Relaxed structures: TaW2MoSe8

One point defect at a time was put into TaW2MoSe8: Mo-on-Se antisite (site 2 of 4); W vacancy; Li interstitial. The perfect cell has 36 atoms. Its lattice was held, and the atoms relaxed.

TaW2MoSe8 (P-6m2), relaxed in r2SCAN+rVV10:
{"group": "P-6m2", "cell": {"a": 3.341, "c": 26.117}, "sites": [["Mo", "1e", "2/3", "1/3", 0], ["Se", "2h", "1/3", "2/3", 0.063], ["Se", "2h", "1/3", "2/3", 0.435], ["Se", "2i", "2/3", "1/3", 0.1863], ["Se", "2i", "2/3", "1/3", 0.3127], ["Ta", "1f", "2/3", "1/3", 0.5], ["W", "2h", "1/3", "2/3", 0.2495]]}

TaW2MoSe8 (P-6m2), relaxed in rVV10:
{"group": "P-6m2", "cell": {"a": 3.391, "c": 26.208}, "sites": [["Mo", "1c", "1/3", "2/3", 0], ["Se", "2h", "1/3", "2/3", 0.1851], ["Se", "2h", "1/3", "2/3", 0.3134], ["Se", "2i", "2/3", "1/3", 0.0639], ["Se", "2i", "2/3", "1/3", 0.434], ["Ta", "1d", "1/3", "2/3", 0.5], ["W", "2i", "2/3", "1/3", 0.2493]]}

A neutral Mo-on-Se antisite (site 2 of 4) in TaW2MoSe8 (P-6m2), 36-atom cell, relaxed in r2SCAN+rVV10:
{"group": "P31m", "cell": {"a": 5.786, "c": 26.117}, "sites": [["Mo", "1a", 0, 0, 0.8234], ["Mo", "1a", 0, 0, 0.9964], ["Mo", "2b", "1/3", "2/3", 0.9953], ["Se", "1a", 0, 0, 0.185], ["Se", "1a", 0, 0, 0.3116], ["Se", "1a", 0, 0, 0.6865], ["Se", "2b", "1/3", "2/3", 0.185], ["Se", "2b", "1/3", "2/3", 0.3116], ["Se", "2b", "1/3", "2/3", 0.6923], ["Se", "2b", "1/3", "2/3", 0.817], ["Se", "3c", 0, 0.6652, 0.0588], ["Se", "3c", 0, 0.6664, 0.5663], ["Se", "3c", 0, 0.6668, 0.4363], ["Se", "3c", 0, 0.6701, 0.9326], ["Ta", "1a", 0, 0, 0.5013], ["Ta", "2b", "1/3", "2/3", 0.5012], ["W", "3c", 0, 0.6667, 0.2482], ["W", "3c", 0, 0.6904, 0.7547]]}

A neutral Mo-on-Se antisite (site 2 of 4) in TaW2MoSe8 (P-6m2), 36-atom cell, relaxed in rVV10:
{"group": "P31m", "cell": {"a": 5.873, "c": 26.208}, "sites": [["Mo", "1a", 0, 0, 0.8233], ["Mo", "1a", 0, 0, 0.9975], ["Mo", "2b", "1/3", "2/3", 0.9966], ["Se", "1a", 0, 0, 0.1841], ["Se", "1a", 0, 0, 0.3127], ["Se", "1a", 0, 0, 0.6845], ["Se", "2b", "1/3", "2/3", 0.1841], ["Se", "2b", "1/3", "2/3", 0.3127], ["Se", "2b", "1/3", "2/3", 0.6905], ["Se", "2b", "1/3", "2/3", 0.8172], ["Se", "3c", 0, 0.6654, 0.061], ["Se", "3c", 0, 0.6664, 0.5668], ["Se", "3c", 0, 0.6668, 0.4349], ["Se", "3c", 0, 0.6699, 0.9328], ["Ta", "1a", 0, 0, 0.5009], ["Ta", "2b", "1/3", "2/3", 0.5008], ["W", "3c", 0, 0.6667, 0.2483], ["W", "3c", 0, 0.6907, 0.754]]}

A neutral W vacancy in TaW2MoSe8 (P-6m2), 36-atom cell, relaxed in r2SCAN+rVV10:
{"group": "P31m", "cell": {"a": 5.786, "c": 26.117}, "sites": [["Mo", "3c", 0, 0.3337, 0.9984], ["Se", "1a", 0, 0, 0.0614], ["Se", "1a", 0, 0, 0.4365], ["Se", "1a", 0, 0, 0.5664], ["Se", "1a", 0, 0, 0.9355], ["Se", "2b", "1/3", "2/3", 0.0615], ["Se", "2b", "1/3", "2/3", 0.4362], ["Se", "2b", "1/3", "2/3", 0.5665], ["Se", "2b", "1/3", "2/3", 0.9354], ["Se", "3c", 0, 0.3333, 0.3127], ["Se", "3c", 0, 0.3333, 0.1862], ["Se", "3c", 0, 0.3421, 0.8132], ["Se", "3c", 0, 0.3443, 0.6881], ["Ta", "3c", 0, 0.3339, 0.5015], ["W", "1a", 0, 0, 0.2495], ["W", "2b", "1/3", "2/3", 0.2495], ["W", "2b", "1/3", "2/3", 0.7509]]}

A neutral W vacancy in TaW2MoSe8 (P-6m2), 36-atom cell, relaxed in rVV10:
{"group": "P31m", "cell": {"a": 5.873, "c": 26.208}, "sites": [["Mo", "3c", 0, 0.3338, 0.9987], ["Se", "1a", 0, 0, 0.0626], ["Se", "1a", 0, 0, 0.4353], ["Se", "1a", 0, 0, 0.5672], ["Se", "1a", 0, 0, 0.9349], ["Se", "2b", "1/3", "2/3", 0.0627], ["Se", "2b", "1/3", "2/3", 0.4351], ["Se", "2b", "1/3", "2/3", 0.5673], ["Se", "2b", "1/3", "2/3", 0.9347], ["Se", "3c", 0, 0.3333, 0.3134], ["Se", "3c", 0, 0.3333, 0.185], ["Se", "3c", 0, 0.3395, 0.8141], ["Se", "3c", 0, 0.341, 0.6875], ["Ta", "3c", 0, 0.3339, 0.5013], ["W", "1a", 0, 0, 0.2492], ["W", "2b", "1/3", "2/3", 0.2492], ["W", "2b", "1/3", "2/3", 0.751]]}

A neutral Li interstitial in TaW2MoSe8 (P-6m2), 36-atom cell, relaxed in r2SCAN+rVV10:
{"group": "P31m", "cell": {"a": 5.786, "c": 26.117}, "sites": [["Li", "1a", 0, 0, 0.1243], ["Mo", "3c", 0, 0.6663, 0.9944], ["Se", "3c", 0, 0.3328, 0.9314], ["Se", "3c", 0, 0.3333, 0.5657], ["Se", "3c", 0, 0.3333, 0.4362], ["Se", "3c", 0, 0.3345, 0.0573], ["Se", "3c", 0, 0.6654, 0.1932], ["Se", "3c", 0, 0.6667, 0.8114], ["Se", "3c", 0, 0.6667, 0.685], ["Se", "3c", 0, 0.6669, 0.3198], ["Ta", "3c", 0, 0.6665, 0.501], ["W", "3c", 0, 0.3333, 0.2564], ["W", "3c", 0, 0.3333, 0.7483]]}

A neutral Li interstitial in TaW2MoSe8 (P-6m2), 36-atom cell, relaxed in rVV10:
{"group": "P31m", "cell": {"a": 5.873, "c": 26.208}, "sites": [["Li", "1a", 0, 0, 0.124], ["Mo", "3c", 0, 0.6664, 0.9944], ["Se", "3c", 0, 0.3329, 0.9304], ["Se", "3c", 0, 0.3333, 0.5668], ["Se", "3c", 0, 0.3333, 0.4354], ["Se", "3c", 0, 0.3352, 0.0584], ["Se", "3c", 0, 0.6647, 0.1916], ["Se", "3c", 0, 0.6667, 0.8127], ["Se", "3c", 0, 0.6667, 0.6844], ["Se", "3c", 0, 0.6668, 0.3204], ["Ta", "3c", 0, 0.6666, 0.5012], ["W", "3c", 0, 0.3331, 0.2559], ["W", "3c", 0, 0.3333, 0.7487]]}
